Monoclinic Cr4AlInB4 from first principles

Cr4AlInB4 was built from Cr2AlB2 (Cmmm) by replacing 50% of the Al by In in an ordered pattern.

The geometry is from r2SCAN (our DFT code, 500 eV cutoff) under symmetry constraints. Values from the hybrid HSE06 (our DFT code), PBEsol (our DFT code) and the machine-learned potential SevenNet-l3i5 follow a separate relaxation.

Computing times, on virtual CPUs of a shared Intel Xeon server
Method | k-points | One run
r2SCAN (our DFT code) | 8×8×6 | 2.3 min on 1 CPU
r2SCAN (VASP) | 8×8×6 | not given
PBEsol (our DFT code) | 8×8×6 | 98 s on 1 CPU
OFR2 (VASP) | 8×8×6 | not given
r2SCAN (our DFT code, second run) | 8×8×6 | 95 s on 1 CPU
HSE06 (our DFT code) | 8×8×6 | 2.1 min on 6 CPUs
SevenNet-l3i5 | n/a | 1.3 s on 1 CPU
One run is the wall time to compute the 10-atom cell from scratch, at fixed geometry with those k-points, plus any analysis of its bands, orbitals and charges, which differs between methods.

The properties listed below are for a state with no moment on Cr. HSE06 tends to make a metal's bands too wide and its moments too large, so a GGA is often nearer to measurement. The density of states is a broadened average over interpolated bands, and can be 20% or more from the value at the Fermi level itself.

The crystal is monoclinic, C2/m (No. 12), with a = 5.867 Å, b = 5.903 Å, c = 5.943 Å, β = 104.2°. Its sites are B 4i (0.392, 0, 0.576), 4i (0.101, 0, 0.409); In 2b (0, 1/2, 0); Al 2a (0, 0, 0); Cr 8j (0.327, 0.251, 0.308).

Property | r2SCAN | HSE06 | PBEsol | SevenNet-l3i5
Formation energy (eV/atom) | −0.187 | 0.130 | −0.322 | −0.357
Volume per atom (Å³) | 9.97 | 9.81 | 9.89 | 10.35
Bulk modulus (GPa) | n/a | n/a | 220 | 190
Density of states within 0.4 eV of E_F (states/eV per atom) | 0.62 | 0.46 | 0.64 | n/a
Shear modulus (GPa) | n/a | n/a | 135 | 86
Debye temperature from elasticity (K) | n/a | n/a | 696 | 565

It has no band gap in r2SCAN, and the states at the Fermi level are mainly Cr d. It has none in HSE06 either.

At 0 K, r2SCAN finds no imaginary vibration at the zone centre. Its r2SCAN energy of mixing from Cr2AlB2 and Cr2InB2 in the Cmmm structure is +37 meV/atom.